Orthorhombic TiNbZn from first principles

This crystal was built from TiNbAl (Imm2) by replacing Al by Zn.

Our DFT code relaxed the cell in r2SCAN, with our DFT code's soft PAW datasets, plane waves to 500 eV, Gaussian smearing of 0.1 eV. A copy was also relaxed with PBEsol (our DFT code).

Computing times, on virtual CPUs of a shared AMD EPYC server
Method | k-points | One run
r2SCAN (our DFT code) | 14×14×14 | 2 min on 1 CPU
PBEsol (our DFT code) | 14×14×14 | 64 s on 1 CPU
rMS-RPBEl (VASP) | 14×14×14 | not given
r2SCAN+SOC (our DFT code) | 14×14×14 | 4 min on 4 CPUs
HSE06 (our DFT code) | 11×11×11 | 76 s on 6 CPUs
HISS (our DFT code) | 11×11×11 | 68 s on 6 CPUs
One run is the wall time to compute the 3-atom cell from scratch, at fixed geometry with those k-points, plus any analysis of its bands, orbitals and charges, which differs between methods.

The plasma energy is the unscreened one, from the bands' slopes on the Fermi surface, which was sampled on a fine grid of its own, and not on the k-mesh. It is not the plasmon's energy, which is shifted by transitions between bands. Among metals that have been measured, Drude fits to optical data mostly come within 10% of such values for simple and noble metals. They are up to about 40% lower for transition metals and their compounds, and lower still for strongly correlated ones. The mean over directions is a root mean square. The resistivity is only the part that phonons cause in a perfect, ordered crystal, by the Boltzmann equation with harmonic phonons and no thermal expansion. In tests, half of 74 compounds measured 1.1 to 2 times r2SCAN's value, or 1.2 to 2.1 times PBEsol's, in part from their defects. A quarter measured more, carbides often several times as much, and a few about a third less than was computed. The mean over directions is the inverse of the mean conductivity, and is near a polycrystal's value.

Orthorhombic, Imm2 (No. 44), with a = 2.940 Å, b = 3.680 Å, c = 9.078 Å
Zn 2a (0, 0, 0.339)
Ti 2a (0, 0, 0.998)
Nb 2a (0, 0, 0.670)

At 0 K, r2SCAN finds no imaginary vibration in a supercell of 375 atoms.

Method | Formation energy (eV/atom) | Volume per atom (Å³) | Resistivity from phonons at 300 K (mean over directions), in μΩ cm | Drude plasma energy (mean over directions), in eV
r2SCAN | −0.084 | 16.37 | 31.0 | 3.89
PBEsol | −0.067 | 15.96 | 26.6 | 4.04

It has no band gap in r2SCAN, and the states at the Fermi level are mainly Ti d and Nb d. It has none in HSE06 or HISS either.